Magnetic moments of SrCr4O9 (Pmmn)

The starting structure is that of BaTi4O9 (Pmmn), with Ti replaced by Cr, and Ba replaced by Sr.

VASP relaxed the atoms and the lattice in PBE+U, with PBE PAW potentials (O, Cr_pv, Sr_sv), a 520 eV cutoff, Gaussian smearing of 0.05 eV, U = 3.7 eV on Cr d and 6×2×4 k-points along the computed cell's own vectors. r2SCAN was run once at that geometry, with no U, from the same starting spins. Its potential for Cr has the 3p shell in the core. The spins are collinear and spin–orbit coupling is left out, so no moment has an orbital part. An atom's moment is the part within a sphere round it, so the atoms' moments needn't add up to the cell's. In a test, such moments on V to Ni lay typically 0.2 to 0.4 μB from measured ordered moments. In a test, a search of spin orders like the one below ended with antiparallel spins for three in four known antiferromagnets, and with parallel ones for seven in eight ferromagnets.

Computing times, on virtual CPUs of a shared Intel Xeon server
Method | k-points | Work | Runs | Total CPU time
PBE+U (VASP) | 6×2×4 | 1 cell of 28 atoms, relaxed | 9 | 12 h
r2SCAN (VASP) | 6×2×4 | 1 cell of 28 atoms, fixed geometry | 1 | 2 h
A total includes any relaxation, mostly from another method's geometry, and further runs for band edges, spin states, other properties or references, whose cells and meshes can differ.

The PBE+U formation energy is against the pure elements, each relaxed by the same method but with no U on Cr. It includes the fitted corrections of Wang et al. (2021) that the Materials Project uses: −0.687 eV for each O and −1.999 eV for each Cr. In a test on known compounds, such values lay typically 0.05 eV per atom from measured enthalpies, and over 0.18 in one case of ten. It doesn't show whether the crystal is stable against other compounds.

Property | Method and value
Net spin moment of the 28-atom cell | PBE+U gives 0.00 μB, r2SCAN gives 0.00 μB
Formation energy | PBE+U gives −2.176 eV/atom
Volume | PBE+U gives 11.79 Å³ per atom

In PBE+U the state given has antiparallel spins that cancel, and a gap at the computed k-points. Its spins started with sizes of 4 μB on Cr. The crystal was first relaxed from a start with parallel spins, and two other patterns of signs were then tried at that geometry. The lower lay 1 meV per atom of Cr below the first state, so it was relaxed in its turn and is the one given. The first had parallel spins, with a net moment of 16.00 μB for this cell. So small a difference leaves the true order open. The relaxation kept the symmetry of the atoms and their starting spins. Any distortions of under 0.02 Å were then averaged out.

The crystal is orthorhombic (Pmmn). Its 28-atom cell in extended XYZ format, in Å:
28
Lattice="3.8623 0 0 0 14.1998 0 0 0 6.019" pbc="T T T"
O 1.931 7.1 3.646
O 0 0 2.373
O 1.931 4.724 2.684
O 0 2.376 3.335
O 1.931 9.476 2.684
O 0 11.824 3.335
O 1.931 5.732 0.266
O 0 1.368 5.753
O 1.931 8.468 0.266
O 0 12.832 5.753
O 0 3.67 0.877
O 1.931 3.43 5.142
O 0 10.53 0.877
O 1.931 10.77 5.142
O 0 5.009 4.509
O 1.931 2.091 1.51
O 0 9.191 4.509
O 1.931 12.109 1.51
Cr 1.931 5.361 4.444
Cr 0 1.739 1.575
Cr 1.931 8.839 4.444
Cr 0 12.461 1.575
Cr 1.931 3.971 1.107
Cr 0 3.129 4.912
Cr 1.931 10.229 1.107
Cr 0 11.071 4.912
Sr 0 7.1 1.619
Sr 1.931 0 4.4

Spin moments in μB, in the same order of atoms:
PBE+U: 0.00 0.00 −0.26 −0.26 0.26 0.26 −0.12 −0.12 0.12 0.12 −0.05 −0.05 0.05 0.05 −0.13 −0.13 0.13 0.13 2.25 2.25 −2.25 −2.25 2.25 2.25 −2.25 −2.25 0.00 0.00
r2SCAN: 0.00 0.00 −0.27 −0.27 0.27 0.27 −0.07 −0.07 0.07 0.07 −0.01 −0.01 0.01 0.01 −0.08 −0.08 0.08 0.08 2.18 2.18 −2.18 −2.18 2.12 2.12 −2.12 −2.12 0.00 0.00